Computed properties of ZrV2SiC4 (P3m1)

ZrV2SiC4 was derived from ZrMo2SiC4 (P3m1; itself made from SiC by substitution) by replacing Mo by V.

The geometry is from r2SCAN (VASP, 520 eV cutoff) under symmetry constraints. Single-point runs followed with the hybrid HSE06 (VASP). Values from PBEsol (VASP) and the machine-learned potential MACE-MPA-0 follow a separate relaxation.

Computing times, on virtual CPUs of a shared Intel Xeon server
Method | k-points | One run
r2SCAN (VASP) | 12×12×4 | 4.7 min on 1 CPU
PBEsol (VASP) | 12×12×4 | 2 min on 1 CPU
r2SCAN+SOC (VASP) | 12×12×4 | 8.7 min on 6 CPUs
MS-PBEl (VASP) | 12×12×4 | 2.9 min on 2 CPUs
MS2 (VASP) | 12×12×4 | 6.5 min on 1 CPU
HSE06 (VASP) | 10×10×4 | 12 min on 16 CPUs
MACE-MPA-0 | n/a | under 1 s on 1 CPU
One run is the wall time to compute the 8-atom cell from scratch, at fixed geometry with those k-points, plus any analysis of its bands, orbitals and charges, which differs between methods. HSE06 (VASP) takes its exact exchange from every second k-point along each axis.

The formation energy's elemental references include diamond-cubic C. HSE06 tends to make a metal's bands too wide and its moments too large, so a GGA is often nearer to measurement. The density of states is a broadened average over interpolated bands, and can be 20% or more from the value at the Fermi level itself.

Method | Formation energy (eV/atom) | Volume per atom (Å³) | Bulk modulus (GPa) | Density of states at E_F (states/eV per atom)
r2SCAN | −0.115 | 12.19 | n/a | 0.65
HSE06 | n/a | n/a | n/a | 0.32
PBEsol | 0.022 | 11.88 | n/a | 0.58
MACE-MPA-0 | −0.042 | 12.20 | 145 | n/a

It has no band gap in r2SCAN, and the states at the Fermi level are mainly V d. It has none in HSE06 either.

At 0 K, MACE-MPA-0 finds no imaginary vibration in a supercell of 32 atoms.

The crystal is trigonal (P3m1). Its primitive cell in extended XYZ format, in Å:
8
Lattice="0 -2.8971 1.6726 0 2.8971 1.6726 -10.06 0 0" pbc="T T T"
C -7.782 0 0
C -2.363 -0.966 1.673
C -4.536 0.966 1.673
C -0.111 0.966 1.673
Si -9.628 0 0
Zr -6.892 0.966 1.673
V -4.283 -0.966 1.673
V -2.15 0.966 1.673